Relaxed structures: Cs2SrMgBi2

In Cs2SrMgBi2, a fraction x of the Sr atoms was replaced by Ca. Every composition used one cell of 12 atoms with 2 of these sites, and the atoms and the lattice relaxed.

Cs2SrMgBi2 (P-4m2), relaxed in HSE06 (VASP):
{"group": "P-4m2", "cell": {"a": 5.395, "c": 9.167}, "sites": [["Bi", "2g", 0, 0.5, 0.1963], ["Cs", "2g", 0, 0.5, 0.6439], ["Mg", "1b", 0.5, 0.5, 0], ["Sr", "1a", 0, 0, 0]]}

Cs2SrMgBi2 (P-4m2), relaxed in PBEsol (VASP):
{"group": "P-4m2", "cell": {"a": 5.33, "c": 8.995}, "sites": [["Bi", "2g", 0, 0.5, 0.1999], ["Cs", "2g", 0, 0.5, 0.6431], ["Mg", "1b", 0.5, 0.5, 0], ["Sr", "1a", 0, 0, 0]]}

Cs4SrCaMg2Bi4 (I-42m), relaxed in PBEsol (VASP):
{"group": "I-42m", "cell": {"a": 7.452, "c": 17.917}, "sites": [["Bi", "8i", 0.2442, 0.2442, 0.902], ["Ca", "2a", 0, 0, 0], ["Cs", "8i", 0.2498, 0.2498, 0.1782], ["Mg", "4c", 0, 0.5, 0], ["Sr", "2b", 0, 0, 0.5]]}

Cs4SrCaMg2Bi4 (I-42m), relaxed in r2SCAN (VASP):
{"group": "I-42m", "cell": {"a": 7.544, "c": 18.231}, "sites": [["Bi", "8i", 0.2442, 0.2442, 0.904], ["Ca", "2a", 0, 0, 0], ["Cs", "8i", 0.2497, 0.2497, 0.179], ["Mg", "4c", 0, 0.5, 0], ["Sr", "2b", 0, 0, 0.5]]}

Cs2CaMgBi2 (P-4m2), relaxed in HSE06 (VASP):
{"group": "P-4m2", "cell": {"a": 5.262, "c": 9.138}, "sites": [["Bi", "2g", 0, 0.5, 0.189], ["Ca", "1a", 0, 0, 0], ["Cs", "2g", 0, 0.5, 0.6458], ["Mg", "1b", 0.5, 0.5, 0]]}

Cs2CaMgBi2 (P-4m2), relaxed in PBEsol (VASP):
{"group": "P-4m2", "cell": {"a": 5.203, "c": 8.95}, "sites": [["Bi", "2g", 0, 0.5, 0.1922], ["Ca", "1a", 0, 0, 0], ["Cs", "2g", 0, 0.5, 0.6442], ["Mg", "1b", 0.5, 0.5, 0]]}
